Computed properties of TaW2Cu (Fm-3m)

This crystal was modelled from TaW2Ag (Fm-3m; itself made from W by substitution) by replacing Ag by Cu.

How was it computed?
r2SCAN: meta-GGA DFT (VASP), gave the structure
HSE06: hybrid DFT (VASP), at the r2SCAN geometry
PBEsol: plane-wave DFT (VASP), relaxed for itself

Computing times, on virtual CPUs of a shared Intel Xeon server
Method | k-points | One run
r2SCAN (VASP) | 9×9×9 | not given
r2SCAN (GPAW) | 9×9×9 | 78 s on 2 CPUs
PBEsol (VASP) | 9×9×9 | not given
OFR2 (VASP) | 9×9×9 | not given
HSE06 (VASP) | 8×8×8 | not given
RPA@r2SCAN (VASP) | n/a | not given
PBEsol+DMFT (w2dynamics) | 16×16×16 | not given
One run is the wall time to compute the 4-atom cell from scratch, at fixed geometry with those k-points, plus any analysis of its bands, orbitals and charges, which differs between methods. HSE06 (VASP) takes its exact exchange from every second k-point along each axis. The RPA's time for a cell covers about twenty starts of its program, on the primitive cell and several k-meshes, which count as one run. DMFT's k-points and times are for primitive cells, which can have fewer atoms, and one run covers its bands and all the iterations of its loop.

A machine-learned potential finds that this structure, once disturbed, distorts and gains at least 153 meV per atom. The Fermi velocity is from interpolated bands, which at times puts it 10 to 20% too low. HSE06 tends to make a metal's bands too wide and its moments too large, so a GGA is often nearer to measurement. The density of states is a broadened average over interpolated bands, and can be 20% or more from the value at the Fermi level itself.

Where are the atoms?
The crystal is cubic (Fm-3m). Its primitive cell in extended XYZ format, in Å:
4
Lattice="0 3.1419 3.1419 3.1419 0 3.1419 3.1419 3.1419 0" pbc="T T T"
Cu 0 0 0
Ta 3.142 3.142 3.142
W 4.713 4.713 4.713
W 1.571 1.571 1.571

What does the calculation predict?
Property | Method and value
Formation energy (eV/atom) | r2SCAN gives 0.477, PBEsol gives 0.438
Volume per atom (Å³) | r2SCAN gives 15.51, PBEsol gives 15.25
Density of states at E_F (states/eV per atom) | r2SCAN gives 0.73, HSE06 gives 0.50, PBEsol gives 0.83
Highest phonon at Γ (cm⁻¹) | PBEsol gives 193
Mean Fermi velocity (10⁵ m/s) | r2SCAN gives 2.5, HSE06 gives 3.0, PBEsol gives 2.5

It has no band gap in r2SCAN, and the states at the Fermi level are mainly W d. It has none in HSE06 either. With 12×12×12 k-points in place of 9×9×9, r2SCAN gives a density of states at E_F of 0.79 states/eV per atom. Dynamical mean-field theory (PBEsol+DMFT in w2dynamics; U = 9.4 eV and J = 0.98 eV on Cu d) describes the paramagnet at 600 K. Such results depend on U and J. The paramagnet is a Fermi liquid. It has a mass enhancement of 1.0 and no large unscreened d moment.

What is known of its stability?
At 0 K, PBEsol finds almost no stiffness against one strain. In r2SCAN it is unstable against its elements. The RPA's numerical error is about 5 meV per atom in a crystal with a clear gap and 15 in one without, or at times three times that, so it doesn't resolve smaller differences. In RPA@r2SCAN (VASP), at the r2SCAN geometry, this crystal's formation energy from the elements is 0.467 eV/atom.